Orthorhombic Zr2Ta2MoC5 from first principles

The starting structure is that of TaC (Fm-3m), with 1/5 of the Ta replaced by Mo and 2/5 of the Ta replaced by Zr in one ordered arrangement.

Method
Structure relaxed by r2SCAN in our DFT code. Also run on that structure: the hybrid HSE06 (our DFT code). Relaxed separately: PBEsol (our DFT code).

Computing times, on virtual CPUs of a shared AMD EPYC server
Method | k-points | One run
r2SCAN (our DFT code) | 11×11×11 | 3.4 min on 1 CPU
r2SCAN (VASP) | 11×11×11 | not given
PBEsol (our DFT code) | 11×11×11 | 2.3 min on 1 CPU
r2SCAN+rVV10 (our DFT code) | 11×11×11 | 2.2 min on 1 CPU
HSE06 (our DFT code) | 10×10×10 | 69 s on 16 CPUs
HISS (our DFT code) | 10×10×10 | 70 s on 16 CPUs
One run is the wall time to compute the 10-atom cell from scratch, at fixed geometry with those k-points, plus any analysis of its bands, orbitals and charges, which differs between methods.

The formation energy's elemental references include diamond-cubic C. HSE06 tends to make a metal's bands too wide and its moments too large, so a GGA is often nearer to measurement. The density of states is a broadened average over interpolated bands, and can be 20% or more from the value at the Fermi level itself. The k-mesh alone can make changes of about 3% in the density of states, so its trend here is hardly resolved.

Structure
data_Zr2Ta2MoC5
_symmetry_space_group_name_H-M 'Imm2'
_symmetry_Int_Tables_number 44
_cell_length_a 3.202
_cell_length_b 4.534
_cell_length_c 16.031
_cell_angle_alpha 90
_cell_angle_beta 90
_cell_angle_gamma 90
loop_
_atom_site_label
_atom_site_fract_x
_atom_site_fract_y
_atom_site_fract_z
C1 0.5 0 0.4998
C2 0 0.5 0.3956
C3 0.5 0 0.3051
C4 0 0.5 0.1981
C5 0.5 0 0.1006
Zr1 0 0 0.9975
Zr2 0 0 0.2035
Mo1 0 0 0.7994
Ta1 0 0 0.399
Ta2 0 0 0.6012

Stability
At 0 K, PBEsol finds no imaginary vibration at the zone centre, though the machine-learned potential PET-OMat-S finds it unstable, with imaginary vibration in a supercell of 80 atoms (down to 118i cm⁻¹).

Properties
Formation energy (eV/atom): r2SCAN gives −0.711, PBEsol gives −0.644
Volume per atom (Å³): r2SCAN gives 11.63, PBEsol gives 11.39
Bulk modulus (GPa): PBEsol gives 300
Density of states at E_F (states/eV per atom): r2SCAN gives 0.32, HSE06 gives 0.25, PBEsol gives 0.33
Shear modulus (GPa): PBEsol gives 202
Debye temperature from elasticity (K): PBEsol gives 651

It has no band gap in r2SCAN. It has none in HSE06 or HISS either.